Crystal record: Ba2InBi5 (I4mm)

Ba2InBi5 was derived from Ba2AlBi5 (I4mm) by replacing Al by In.

How was it computed?
The DFT code relaxed the cell in PBEsol, with the DFT code's soft PAW datasets, plane waves to 420 eV, Gaussian smearing of 0.1 eV. A copy was also relaxed with the hybrid HSE06 and the machine-learned potential PET-OMat-S.

Computing times, on virtual CPUs of a shared Intel Xeon server
Method | k-points | One run
PBEsol | 8×8×8 | 3.8 min on 1 CPU
HSE06 | 7×7×7 | 3 min on 16 CPUs
PET-OMat-S | n/a | under 1 s on 1 CPU
One run is the wall time to compute the 8-atom cell from scratch, at fixed geometry with those k-points, plus any analysis of its bands, orbitals and charges, which differs between methods.

HSE06 tends to make a metal's bands too wide and its moments too large, so a GGA is often nearer to measurement. The density of states is a broadened average over interpolated bands, and can be 20% or more from the value at the Fermi level itself.

Where are the atoms?
The crystal is tetragonal (I4mm). Its primitive cell in POSCAR format:
Ba2InBi5
1.0
-3.5399 3.5399 5.1543
3.5399 -3.5399 5.1543
3.5399 3.5399 -5.1543
In Ba Bi
1 2 5
Direct
0.9409 0.9409 0
0.4887 0.9887 0.5
0.9887 0.4887 0.5
0.4964 0.4964 0
0.481 0.9943 0
0.481 0.481 0.4867
0.9943 0.481 0
0.9943 0.9943 0.5133

What does the calculation predict?
Formation energy (eV/atom): PBEsol gives −0.520, HSE06 gives −0.508, PET-OMat-S gives −0.431
Volume per atom (Å³): PBEsol gives 32.29, HSE06 gives 34.12, PET-OMat-S gives 34.85
Bulk modulus (GPa): PBEsol gives 37
Density of states at E_F (states/eV per atom): PBEsol gives 0.59, HSE06 gives 0.56
Shear modulus (GPa): PBEsol gives 17
Debye temperature from elasticity (K): PBEsol gives 140

It has no band gap in PBEsol, and the states at the Fermi level are mainly Bi p. It has none in HSE06 either. r2SCAN in a DFT program has no result, as its relaxation didn't settle in 14 steps. The hybrid HISS in a DFT program has no result, as its relaxation didn't settle in 14 steps.

What is known of its stability?
At 0 K, PBEsol finds no imaginary vibration at the zone centre, though PET-OMat-S finds a vibration that is very soft or unstable.